Relaxed structures from a DFT study of In on Ta's site in LiTaO3 (R3c)

They can include metastable forms and reference structures, such as a clean host or a free molecule. Learned potentials proposed many of the starting structures, and made any amorphous part.

A periodic cell (1 In, 16 Li, 48 O and 15 Ta atoms), relaxed in DD-RSH-CAM:
80
Lattice="5.1374 -8.8982 0 -5.1374 -8.8982 0 -5.1374 -2.9661 -9.201" pbc="T T T"
Li -5.146 -11.882 -9.163
Li -2.575 -7.41 -9.163
Ta -5.131 -14.849 -8.501
Ta -7.695 -10.358 -8.454
Ta -2.614 -10.401 -8.482
Ta -5.103 -5.917 -8.522
O -4.451 -4.385 -7.679
O -1.591 -15.033 -7.558
O -1.809 -11.82 -7.586
O -4.153 -19.293 -7.526
O -4.079 -16.063 -7.473
O -6.774 -15.079 -7.534
O -4.578 -13.306 -7.486
O -6.74 -11.68 -7.456
O -4.264 -10.603 -7.519
O -1.975 -8.898 -7.486
O -7.011 -8.818 -7.516
O -4.107 -7.22 -7.534
Li -7.687 -13.408 -7.133
Li -2.695 -13.436 -7.009
Li -5.114 -17.709 -6.853
Li -5.108 -8.887 -6.884
In -0.128 -11.723 -6.457
Ta -2.483 -16.306 -6.212
Ta -5.142 -11.864 -6.16
Ta -2.559 -7.422 -6.2
O -2.912 -14.654 -5.262
O -3.548 -17.498 -5.198
O -6.26 -13.09 -5.195
O -3.491 -12.11 -5.204
O -5.743 -10.332 -5.189
O -0.708 -10.143 -5.201
O -3.562 -8.699 -5.198
O -6.019 -7.657 -5.212
O -0.929 -7.528 -5.229
O -3.187 -5.893 -5.212
O -0.434 -13.228 -4.924
O 0.79 -12.434 -4.717
Li -2.552 -10.378 -4.607
Li -5.049 -6.102 -4.512
Li 0.004 -5.935 -4.534
Li -2.473 -19.024 -4.409
Ta -5.099 -8.918 -3.864
Ta -0.064 -8.888 -3.946
Ta -2.579 -13.342 -3.802
Ta -2.605 -4.558 -3.828
O -1.883 -11.777 -2.957
O 1.018 -10.121 -2.96
O 0.612 -7.27 -2.96
O -2.114 -2.892 -3.035
O -1.62 -18.031 -2.929
O -4.183 -13.535 -2.93
Li 0.106 -11.894 -2.856
O -4.091 -10.199 -2.903
O -1.62 -9.061 -2.856
O -4.545 -7.396 -2.875
O -1.567 -5.766 -2.885
O -1.586 -14.63 -2.812
O 1.009 -13.712 -2.711
Li 2.529 -7.438 -2.334
Li -0.023 -2.954 -2.252
Li -2.595 -7.431 -2.202
Ta -2.515 -10.371 -1.579
Ta 2.519 -10.375 -1.596
Ta 0.021 -5.987 -1.56
Ta -0.018 -14.863 -1.491
O -3.543 -11.688 -0.66
O 1.888 -8.839 -0.673
O -0.592 -4.394 -0.684
O -0.948 -1.745 -0.714
O -1.01 -16.211 -0.553
O 1.561 -11.669 -0.595
O -0.937 -10.593 -0.562
O -3.147 -8.85 -0.602
O -0.977 -7.239 -0.588
O -3.481 -6.184 -0.585
O 1.647 -6.147 -0.613
O -0.634 -13.369 -0.503
Li -5.109 -8.988 -0.21
Li -2.517 -4.437 -0.046

A periodic cell (1 In, 16 Li, 48 O and 15 Ta atoms, charge -1, net moment 1 μB), relaxed in DD-RSH-CAM:
80
Lattice="5.1374 -8.8982 0 -5.1374 -8.8982 0 -5.1374 -2.9661 -9.201" pbc="T T T"
Li -7.697 -16.317 -9.195
Li -7.653 -7.427 -9.191
Li 0.017 -11.878 -9.13
Ta -5.12 -14.844 -8.492
Ta -7.722 -10.366 -8.479
Ta -2.583 -10.394 -8.471
Ta -5.12 -5.941 -8.481
O -4.212 -19.418 -7.609
O -1.685 -11.763 -7.62
O -4.426 -4.46 -7.585
O -4.119 -16.124 -7.518
O -6.759 -15.093 -7.543
O -1.618 -15.063 -7.519
O -4.557 -13.305 -7.512
O -6.744 -11.678 -7.481
O -4.232 -10.606 -7.526
O -1.96 -8.878 -7.487
O -7.078 -8.84 -7.524
O -4.117 -7.247 -7.511
Li -7.688 -13.424 -7.002
Li -2.565 -13.381 -6.868
Li -5.147 -8.886 -6.913
Li -0.006 -8.941 -6.852
In -0.077 -11.862 -6.267
Ta -2.567 -16.312 -6.179
Ta -5.15 -11.856 -6.188
Ta -2.552 -7.404 -6.177
O -3.173 -5.834 -5.251
O -3.571 -17.597 -5.212
O -3.223 -14.81 -5.226
O -1.08 -13.286 -5.154
O -6.208 -13.126 -5.211
O -3.55 -12.097 -5.206
O -5.738 -10.317 -5.223
O -0.698 -10.217 -5.165
O -3.57 -8.685 -5.198
O -6.079 -7.638 -5.207
O -0.947 -7.583 -5.193
O -3.383 -3.006 -5.088
Li -2.556 -10.383 -4.585
Li -5.131 -5.902 -4.628
Li -2.498 -19.137 -4.528
Li 0.065 -5.963 -4.524
Ta -2.515 -13.361 -3.909
Ta -0.027 -8.959 -3.909
Ta -5.118 -8.892 -3.888
Ta -2.507 -4.519 -3.805
O 0.942 -13.556 -2.953
O -1.619 -18.053 -2.938
O -1.579 -14.66 -2.86
O -4.228 -13.618 -2.943
O -1.967 -11.822 -2.916
O -4.118 -10.181 -2.916
O 1.037 -10.228 -2.937
O -1.618 -9.117 -2.862
O -4.521 -7.365 -2.918
O 0.619 -7.382 -2.91
O -1.569 -5.819 -2.887
O -1.922 -2.985 -2.847
Li -0.005 -11.874 -2.284
Li 2.537 -7.438 -2.292
Li 0.038 -3.028 -2.252
Li -2.546 -7.452 -2.205
Ta -0.009 -14.851 -1.581
Ta -2.565 -10.388 -1.582
Ta 2.582 -10.386 -1.579
Ta 0.06 -5.963 -1.59
O 1.942 -8.843 -0.669
O -3.485 -6.146 -0.658
O -0.997 -16.121 -0.601
O -0.592 -13.3 -0.629
O -3.575 -11.698 -0.641
O 1.566 -11.668 -0.601
O -0.938 -10.622 -0.613
O -3.171 -8.858 -0.624
O -0.995 -7.231 -0.609
O 1.663 -6.153 -0.619
O -0.586 -4.424 -0.631
O -0.94 -1.715 -0.615
Li -0.01 -8.893 -0.029

A periodic cell (1 In, 16 Li, 48 O and 15 Ta atoms, charge -2), relaxed in DD-RSH-CAM:
80
Lattice="5.1374 -8.8982 0 -5.1374 -8.8982 0 -5.1374 -2.9661 -9.201" pbc="T T T"
Li -0.001 -11.861 -9.072
Ta -5.138 -14.833 -8.479
Ta -7.705 -10.369 -8.478
Ta -2.579 -10.387 -8.477
Ta -5.124 -5.938 -8.479
O -4.188 -19.414 -7.6
O -1.638 -11.717 -7.6
O -4.44 -4.463 -7.598
O -4.13 -16.125 -7.513
O -6.76 -15.051 -7.514
O -1.622 -15.066 -7.514
O -4.515 -13.306 -7.519
O -6.689 -11.668 -7.51
O -4.213 -10.602 -7.521
O -1.956 -8.852 -7.52
O -7.072 -8.841 -7.524
O -4.12 -7.249 -7.519
Li -2.504 -13.343 -6.856
Li -0.023 -8.95 -6.852
Li -5.137 -8.898 -6.915
Li -2.6 -4.404 -6.849
Ta -2.583 -16.311 -6.175
Ta -5.13 -11.883 -6.176
In 0.002 -11.864 -6.193
Ta -2.557 -7.405 -6.174
O -3.569 -17.617 -5.216
O -3.228 -14.822 -5.209
O -1.087 -13.312 -5.167
O -6.096 -13.181 -5.207
O -3.508 -12.079 -5.212
O -5.738 -10.342 -5.213
O -0.705 -10.204 -5.161
O -3.577 -8.698 -5.207
O -6.087 -7.648 -5.208
O -0.947 -7.591 -5.205
O -3.19 -5.893 -5.219
O -3.343 -3.184 -5.161
Li -0.001 -14.823 -4.599
Li -2.556 -10.376 -4.591
Li -2.568 -1.491 -4.598
Li 0.005 -5.931 -4.516
Ta -2.508 -13.35 -3.904
Ta -5.138 -8.901 -3.891
Ta -0.029 -8.949 -3.904
Ta -2.593 -4.394 -3.901
O -1.62 -18.03 -2.919
O -1.576 -14.655 -2.858
O -4.199 -13.586 -2.933
O 0.935 -13.57 -2.914
O -1.944 -11.816 -2.913
O -4.121 -10.184 -2.917
O 1.016 -10.204 -2.91
O -1.627 -9.102 -2.86
O -4.527 -7.371 -2.923
O 0.614 -7.369 -2.931
O -1.548 -5.747 -2.931
O -1.922 -2.935 -2.86
Li 0.002 -11.867 -2.289
Li -2.537 -7.375 -2.261
Li 2.522 -7.407 -2.258
Li 0.024 -3.008 -2.261
Ta -0.001 -14.841 -1.58
Ta -2.571 -10.376 -1.58
Ta 2.577 -10.382 -1.579
Ta 0.001 -5.932 -1.635
O -3.578 -11.698 -0.65
O 1.939 -8.845 -0.652
O -3.489 -6.147 -0.65
O -0.998 -16.121 -0.608
O -0.601 -13.304 -0.61
O 1.558 -11.668 -0.605
O -0.946 -10.614 -0.604
O -3.184 -8.867 -0.608
O -1.017 -7.222 -0.64
O 1.626 -6.171 -0.638
O -0.604 -4.408 -0.638
O -0.949 -1.705 -0.604
Li -0.011 -8.865 -0.004
Li -2.526 -4.453 0
Li 2.551 -4.482 -0.004

A periodic cell (1 In, 16 Li, 48 O and 15 Ta atoms, charge -1, net moment 1 μB), relaxed in DD-RSH-CAM:
80
Lattice="5.1374 -8.8982 0 -5.1374 -8.8982 0 -5.1374 -2.9661 -9.201" pbc="T T T"
Li -5.136 -11.869 -9.192
Li -2.593 -7.455 -9.195
Li -0.014 -11.872 -9.12
Ta -5.157 -14.844 -8.49
Ta -7.704 -10.368 -8.48
Ta -2.582 -10.388 -8.481
Ta -5.11 -5.93 -8.479
O -4.202 -19.357 -7.628
O -1.64 -11.727 -7.59
O -4.434 -4.44 -7.608
O -4.113 -16.093 -7.499
O -6.765 -15.055 -7.516
O -1.605 -15.02 -7.495
O -4.542 -13.291 -7.542
O -6.707 -11.656 -7.484
O -4.21 -10.605 -7.513
O -1.955 -8.855 -7.525
O -7.068 -8.824 -7.53
O -4.118 -7.245 -7.516
Li -2.634 -13.339 -7.066
Li -5.122 -8.899 -6.913
Li -0.025 -8.898 -6.854
Li -2.597 -4.421 -6.845
In 0.049 -11.796 -6.27
Ta -2.548 -16.313 -6.189
Ta -5.125 -11.887 -6.178
Ta -2.562 -7.418 -6.176
O -3.558 -17.578 -5.208
O -3.12 -14.754 -5.215
O -6.086 -13.182 -5.194
O -3.472 -12.112 -5.231
O -5.731 -10.354 -5.206
O -0.681 -10.214 -5.159
O -3.568 -8.709 -5.203
O -6.065 -7.663 -5.218
O -0.937 -7.6 -5.219
O -3.171 -5.902 -5.215
O -3.358 -3.188 -5.165
O -0.912 -13.368 -5.09
Li -2.542 -10.396 -4.614
Li 2.564 -10.388 -4.59
Li -5.041 -6.062 -4.545
Li -0.025 -5.964 -4.537
Ta -5.142 -8.924 -3.89
Ta -0.032 -8.939 -3.903
Ta -2.6 -4.396 -3.905
Ta -2.648 -13.366 -3.815
O -1.931 -11.83 -2.951
O -1.62 -18.035 -2.92
O 0.908 -13.574 -2.937
O -4.249 -13.531 -2.898
O -4.118 -10.195 -2.914
O 1.018 -10.186 -2.91
O -1.629 -9.098 -2.862
O -4.546 -7.367 -2.936
O 0.607 -7.331 -2.944
O -1.562 -5.744 -2.908
O -1.936 -2.937 -2.862
O -1.623 -14.634 -2.839
Li 0.003 -11.86 -2.285
Li -2.568 -7.382 -2.29
Li 2.511 -7.418 -2.254
Li -0.03 -2.969 -2.209
Ta -0.002 -14.843 -1.584
Ta -2.57 -10.37 -1.585
Ta 2.567 -10.385 -1.581
Ta -0.047 -5.968 -1.594
O -3.576 -11.704 -0.659
O -3.486 -6.151 -0.666
O -1.008 -16.121 -0.617
O -0.602 -13.31 -0.603
O 1.553 -11.667 -0.605
O -0.946 -10.624 -0.62
O -3.178 -8.87 -0.604
O 1.939 -8.847 -0.646
O -1.016 -7.258 -0.622
O 1.606 -6.173 -0.633
O -0.616 -4.42 -0.614
O -0.946 -1.716 -0.617
Li -2.543 -4.44 -0.015

A periodic cell (16 Li, 48 O and 16 Ta atoms), relaxed in DD-RSH-CAM:
80
Lattice="5.1374 -8.8982 0 -5.1374 -8.8982 0 -5.1374 -2.9661 -9.201" pbc="T T T"
Li -2.561 -16.303 -9.168
Li -5.142 -11.846 -9.184
Li -5.126 -2.978 -9.174
Ta -5.139 -14.824 -8.486
Ta -7.711 -10.377 -8.488
Ta -2.568 -10.377 -8.491
Ta -5.137 -5.927 -8.49
O -4.192 -19.502 -7.524
O -4.118 -16.106 -7.516
O -6.757 -15.052 -7.518
O -1.622 -15.053 -7.523
O -4.523 -13.29 -7.528
O -6.688 -11.656 -7.517
O -1.554 -11.663 -7.516
O -4.193 -10.612 -7.531
O -7.099 -8.836 -7.533
O -1.957 -8.847 -7.524
O -4.116 -7.206 -7.515
O -4.524 -4.391 -7.532
Li -5.125 -17.786 -6.884
Li -2.575 -13.348 -6.906
Li -5.139 -8.903 -6.872
Li -2.562 -4.454 -6.872
Ta -2.564 -16.312 -6.188
Ta -5.129 -11.862 -6.19
Ta 0.001 -11.865 -6.186
Ta -2.567 -7.413 -6.188
O -3.581 -17.596 -5.225
O -3.169 -14.775 -5.228
O -1.001 -13.151 -5.215
O -6.147 -13.146 -5.222
O -3.507 -12.089 -5.222
O -5.732 -10.325 -5.23
O -0.603 -10.331 -5.223
O -3.579 -8.694 -5.219
O -6.079 -7.64 -5.22
O -0.939 -7.64 -5.218
O -3.167 -5.876 -5.227
O -3.508 -3.188 -5.22
Li -2.561 -10.371 -4.57
Li 2.567 -10.376 -4.58
Li -5.127 -5.932 -4.586
Li 0.01 -5.935 -4.589
Ta -2.566 -13.346 -3.89
Ta -5.137 -8.892 -3.883
Ta -0.002 -8.894 -3.889
Ta -2.566 -4.438 -3.89
O -1.62 -18.02 -2.922
O -1.552 -14.628 -2.917
O -4.188 -13.571 -2.926
O 0.949 -13.567 -2.921
O -1.956 -11.811 -2.922
O -4.117 -10.179 -2.918
O 1.021 -10.181 -2.919
O -1.623 -9.123 -2.924
O -4.523 -7.358 -2.927
O 0.615 -7.366 -2.925
O -1.55 -5.724 -2.916
O -1.948 -2.909 -2.928
Li -5.129 -11.873 -2.313
Li 0.001 -11.865 -2.303
Li -2.554 -7.424 -2.287
Li 2.572 -7.409 -2.29
Ta 0.005 -14.825 -1.587
Ta -2.562 -10.381 -1.584
Ta 2.572 -10.382 -1.584
Ta 0.001 -5.931 -1.591
O -1.009 -16.109 -0.62
O -0.605 -13.291 -0.623
O -3.575 -11.663 -0.619
O 1.564 -11.668 -0.617
O -0.938 -10.599 -0.616
O -3.172 -8.845 -0.623
O 1.97 -8.847 -0.628
O -1.015 -7.215 -0.627
O -3.513 -6.155 -0.616
O 1.628 -6.16 -0.621
O -0.594 -4.394 -0.626
O -0.942 -1.701 -0.611
Li -2.563 -13.355 -0.004

A periodic cell (1 In, 16 Li, 48 O and 15 Ta atoms, charge +4, net moment 2 μB), relaxed in HSE06:
80
Lattice="5.1374 -8.8982 0 -5.1374 -8.8982 0 -5.1374 -2.9661 -9.201" pbc="T T T"
Li -2.588 -7.386 -9.177
Ta -5.158 -14.847 -8.53
Ta -2.62 -10.42 -8.46
Ta -7.724 -10.335 -8.476
Ta -5.146 -5.927 -8.456
O -4.225 -19.133 -7.581
O -4.618 -13.262 -7.556
O -6.751 -15.112 -7.494
O -1.614 -14.995 -7.475
Li -7.674 -13.398 -7.509
O -1.852 -11.843 -7.519
O -4.301 -10.544 -7.522
O -7.069 -8.766 -7.55
O -4.113 -7.25 -7.48
O -4.431 -4.466 -7.497
O -4.139 -15.985 -7.387
O -6.847 -11.641 -7.376
O -1.937 -8.955 -7.447
Li -2.736 -13.458 -7.059
Li -5.126 -17.585 -6.945
Li -5.17 -8.833 -6.939
In -0.054 -11.696 -6.636
Ta -5.11 -11.772 -6.254
Ta -2.496 -16.324 -6.188
Ta -2.608 -7.471 -6.189
Li -4.989 -14.945 -5.62
O -0.908 -7.703 -5.253
O -3.568 -17.536 -5.172
O -3.026 -14.668 -5.227
O -5.977 -13.283 -5.24
O -3.515 -12.084 -5.2
O -5.814 -10.367 -5.169
O -3.58 -8.749 -5.172
O -6.021 -7.658 -5.221
O -0.749 -10.376 -5.097
O -3.13 -5.932 -5.098
O 1.201 -12.354 -4.875
Li -2.622 -10.425 -4.507
Li -4.967 -6.265 -4.528
Li -2.561 -19.058 -4.439
O 0.309 -12.837 -4.035
Ta -5.154 -8.943 -3.895
Ta -2.129 -4.635 -3.943
Ta -2.824 -13.343 -3.768
Ta 0.007 -8.745 -3.811
O 0.954 -13.445 -3.039
O -1.979 -11.784 -2.984
O 0.99 -10.203 -2.981
O -1.975 -3.012 -2.981
O -1.647 -18.052 -2.908
O -1.53 -14.518 -2.942
O -1.612 -9.069 -2.859
O -4.592 -7.34 -2.921
O -4.335 -13.485 -2.793
O -4.169 -10.182 -2.844
O 0.693 -7.325 -2.824
O -1.554 -5.89 -2.78
Li 2.542 -7.496 -2.277
Li -2.669 -7.438 -2.234
Li -0.131 -11.597 -2.139
Li -0.067 -2.911 -2.145
Ta -2.592 -10.366 -1.597
Ta 2.518 -10.411 -1.605
Ta -0.12 -14.922 -1.513
Ta 0.015 -5.978 -1.427
O 1.511 -11.73 -0.658
O 1.906 -8.878 -0.657
O -3.522 -6.11 -0.73
O -0.973 -1.771 -0.659
O -1.029 -16.232 -0.589
O -0.652 -13.334 -0.599
O -3.566 -11.657 -0.583
O -0.957 -10.61 -0.619
Li -5.139 -9.009 -0.619
O -3.195 -8.839 -0.585
O 1.689 -6.131 -0.579
O -0.972 -7.278 -0.514
O -0.63 -4.434 -0.547
Li -0.008 -8.963 -0.086
Li -2.558 -4.458 -0.072

A periodic cell (1 In, 16 Li, 48 O and 15 Ta atoms, charge +3, net moment 1 μB), relaxed in HSE06:
80
Lattice="5.1374 -8.8982 0 -5.1374 -8.8982 0 -5.1374 -2.9661 -9.201" pbc="T T T"
Li -2.59 -7.417 -9.162
Ta -5.164 -14.84 -8.546
Ta -2.594 -10.43 -8.463
Ta -7.729 -10.342 -8.484
Ta -5.129 -5.921 -8.467
O -4.233 -19.172 -7.588
O -4.406 -4.445 -7.558
O -6.742 -15.105 -7.483
O -1.593 -14.988 -7.469
O -4.62 -13.271 -7.53
O -1.786 -11.822 -7.5
O -4.279 -10.56 -7.52
O -1.925 -8.944 -7.477
O -7.072 -8.772 -7.549
O -4.099 -7.254 -7.501
O -4.124 -15.991 -7.405
O -6.837 -11.641 -7.399
Li -7.665 -13.415 -7.267
Li -2.721 -13.438 -7.083
Li -5.134 -17.596 -7.005
Li -5.162 -8.838 -6.945
In 0.003 -11.727 -6.529
Ta -2.501 -16.321 -6.188
Ta -5.124 -11.77 -6.245
Ta -2.605 -7.482 -6.182
Li -5.036 -14.9 -5.64
O -0.891 -7.716 -5.269
O -3.554 -17.545 -5.168
O -3.037 -14.667 -5.234
O -6.081 -13.226 -5.246
O -3.534 -12.094 -5.197
O -5.824 -10.347 -5.183
O -3.587 -8.771 -5.192
O -6.014 -7.642 -5.227
O -0.767 -10.353 -5.075
O -3.105 -5.978 -5.112
O 1.214 -12.38 -4.881
Li -4.951 -6.2 -4.568
Li -2.647 -10.431 -4.51
Li 2.556 -10.19 -4.418
O 0.209 -13.091 -4.165
Ta -5.162 -8.928 -3.884
Ta -2.241 -4.572 -3.921
Ta -2.813 -13.351 -3.765
Ta 0.013 -8.746 -3.809
O 0.9 -13.453 -2.983
O -1.984 -11.779 -2.997
O 1.002 -10.181 -2.96
O -1.951 -2.967 -2.95
O -1.653 -18.039 -2.911
O -1.584 -14.55 -2.9
O -4.147 -10.178 -2.871
O -1.607 -9.055 -2.856
O -4.582 -7.338 -2.935
O -4.334 -13.478 -2.805
O 0.685 -7.308 -2.837
O -1.588 -5.84 -2.785
Li -0.086 -11.713 -2.328
Li 2.546 -7.46 -2.253
Li -2.657 -7.426 -2.253
Li -0.055 -2.89 -2.165
Ta -2.579 -10.365 -1.594
Ta 2.53 -10.408 -1.592
Ta -0.092 -14.901 -1.54
Ta -0.001 -5.966 -1.45
O -3.518 -6.107 -0.711
O -0.953 -1.748 -0.654
O -1.028 -16.212 -0.61
O -0.651 -13.342 -0.577
O -3.562 -11.674 -0.617
O 1.549 -11.724 -0.622
O -0.934 -10.611 -0.637
O 1.913 -8.872 -0.64
O -3.192 -8.83 -0.606
O 1.662 -6.143 -0.574
O -0.635 -4.424 -0.552
O -0.981 -7.27 -0.528
Li -5.129 -8.987 -0.439
Li -0.006 -8.946 -0.078
Li -2.554 -4.454 -0.041

A periodic cell (1 In, 16 Li, 48 O and 15 Ta atoms, charge +4, net moment 2 μB), relaxed in DD-RSH-CAM:
80
Lattice="5.1374 -8.8982 0 -5.1374 -8.8982 0 -5.1374 -2.9661 -9.201" pbc="T T T"
Li -2.585 -7.381 -9.18
Ta -5.159 -14.843 -8.524
Ta -2.63 -10.419 -8.464
Ta -7.718 -10.331 -8.477
Ta -5.143 -5.928 -8.461
O -4.215 -19.14 -7.583
O -6.748 -15.12 -7.497
O -1.604 -14.996 -7.473
Li -7.676 -13.397 -7.512
O -4.628 -13.266 -7.548
O -1.856 -11.834 -7.53
O -4.295 -10.558 -7.52
O -7.083 -8.765 -7.544
O -4.108 -7.233 -7.48
O -4.433 -4.457 -7.523
O -4.133 -15.969 -7.381
O -6.838 -11.632 -7.383
O -1.951 -8.958 -7.448
Li -2.735 -13.45 -7.08
Li -5.109 -17.584 -6.963
Li -5.17 -8.828 -6.942
In -0.061 -11.698 -6.663
Ta -5.11 -11.776 -6.254
Ta -2.492 -16.312 -6.188
Ta -2.602 -7.475 -6.194
Li -4.986 -14.945 -5.597
O -0.91 -7.715 -5.255
O -3.571 -17.506 -5.164
O -3.015 -14.667 -5.22
O -5.989 -13.268 -5.234
O -3.528 -12.098 -5.193
O -5.791 -10.368 -5.17
O -3.582 -8.731 -5.172
O -6.029 -7.669 -5.218
O -0.734 -10.395 -5.103
O -3.11 -5.938 -5.099
O 1.164 -12.389 -4.868
Li -2.619 -10.433 -4.505
Li -4.941 -6.297 -4.526
Li -2.55 -19.015 -4.438
O 0.305 -12.86 -4.028
Ta -5.148 -8.947 -3.897
Ta -2.133 -4.637 -3.94
Ta -2.829 -13.34 -3.759
Ta 0.009 -8.741 -3.808
O 0.956 -13.465 -3.043
O -2 -11.783 -2.978
O 1.002 -10.186 -2.983
O -1.994 -3.012 -2.983
O -1.637 -18.067 -2.914
O -1.533 -14.506 -2.924
O -1.6 -9.079 -2.857
O -4.608 -7.347 -2.919
O -4.327 -13.496 -2.781
O -4.155 -10.167 -2.846
O 0.678 -7.33 -2.815
O -1.55 -5.875 -2.773
Li 2.529 -7.518 -2.281
Li -2.672 -7.436 -2.233
Li -0.131 -11.585 -2.129
Li -0.061 -2.906 -2.146
Ta -2.594 -10.361 -1.595
Ta 2.519 -10.407 -1.606
Ta -0.123 -14.925 -1.51
Ta 0.009 -5.973 -1.431
O 1.504 -11.712 -0.657
O 1.916 -8.879 -0.662
O -3.528 -6.122 -0.735
O -0.974 -1.781 -0.67
O -1.038 -16.22 -0.587
O -0.633 -13.339 -0.589
O -3.573 -11.648 -0.588
O -0.965 -10.624 -0.619
Li -5.14 -9.01 -0.608
O -3.186 -8.836 -0.587
O 1.674 -6.142 -0.574
O -0.98 -7.262 -0.511
O -0.619 -4.433 -0.541
Li -0.01 -8.969 -0.099
Li -2.565 -4.458 -0.076

A periodic cell (1 In, 16 Li, 48 O and 15 Ta atoms, charge +3, net moment 1 μB), relaxed in DD-RSH-CAM:
80
Lattice="5.1374 -8.8982 0 -5.1374 -8.8982 0 -5.1374 -2.9661 -9.201" pbc="T T T"
Li -2.591 -7.415 -9.158
Ta -5.159 -14.84 -8.544
Ta -2.596 -10.429 -8.46
Ta -7.727 -10.333 -8.484
Ta -5.127 -5.925 -8.475
O -4.219 -19.18 -7.583
O -4.404 -4.446 -7.58
O -6.733 -15.11 -7.482
O -1.582 -14.988 -7.465
O -4.627 -13.276 -7.524
O -1.786 -11.809 -7.502
O -4.273 -10.572 -7.515
O -1.937 -8.946 -7.475
O -7.084 -8.769 -7.544
O -4.091 -7.238 -7.499
O -4.12 -15.977 -7.398
O -6.826 -11.631 -7.409
Li -7.662 -13.414 -7.297
Li -2.716 -13.427 -7.106
Li -5.118 -17.598 -7.028
Li -5.16 -8.833 -6.953
In 0.011 -11.739 -6.551
Ta -2.496 -16.308 -6.188
Ta -5.125 -11.772 -6.243
Ta -2.595 -7.488 -6.186
Li -5.039 -14.894 -5.653
O -0.892 -7.727 -5.273
O -3.552 -17.51 -5.158
O -3.032 -14.668 -5.222
O -6.097 -13.21 -5.24
O -3.552 -12.108 -5.187
O -5.797 -10.349 -5.18
O -3.585 -8.753 -5.189
O -6.022 -7.652 -5.223
O -0.755 -10.38 -5.082
O -3.09 -5.989 -5.107
O 1.191 -12.418 -4.88
Li -4.923 -6.217 -4.56
Li -2.645 -10.447 -4.502
Li 2.564 -10.142 -4.405
O 0.216 -13.124 -4.162
Ta -5.156 -8.927 -3.891
Ta -2.251 -4.568 -3.923
Ta -2.822 -13.352 -3.756
Ta 0.014 -8.738 -3.817
O 0.904 -13.48 -2.984
O -2.009 -11.782 -2.993
O 1.012 -10.161 -2.968
O -1.975 -2.968 -2.957
O -1.637 -18.051 -2.909
O -1.6 -14.538 -2.87
O -4.135 -10.155 -2.867
O -1.592 -9.061 -2.853
O -4.6 -7.338 -2.931
O -4.328 -13.482 -2.789
O 0.669 -7.314 -2.823
O -1.588 -5.814 -2.774
Li -0.093 -11.703 -2.341
Li -2.658 -7.416 -2.251
Li 2.532 -7.481 -2.234
Li -0.057 -2.883 -2.164
Ta -2.579 -10.361 -1.596
Ta 2.531 -10.413 -1.598
Ta -0.105 -14.901 -1.534
Ta -0.008 -5.957 -1.451
O -3.529 -6.119 -0.711
O -0.956 -1.756 -0.662
O -1.036 -16.208 -0.606
O -0.635 -13.351 -0.56
O -3.569 -11.659 -0.62
O 1.543 -11.709 -0.622
O -0.94 -10.625 -0.639
O 1.923 -8.878 -0.643
O -3.18 -8.832 -0.604
O 1.643 -6.157 -0.565
Li -5.127 -8.993 -0.47
O -0.99 -7.253 -0.528
O -0.627 -4.424 -0.543
Li -0.009 -8.948 -0.09
Li -2.565 -4.456 -0.045
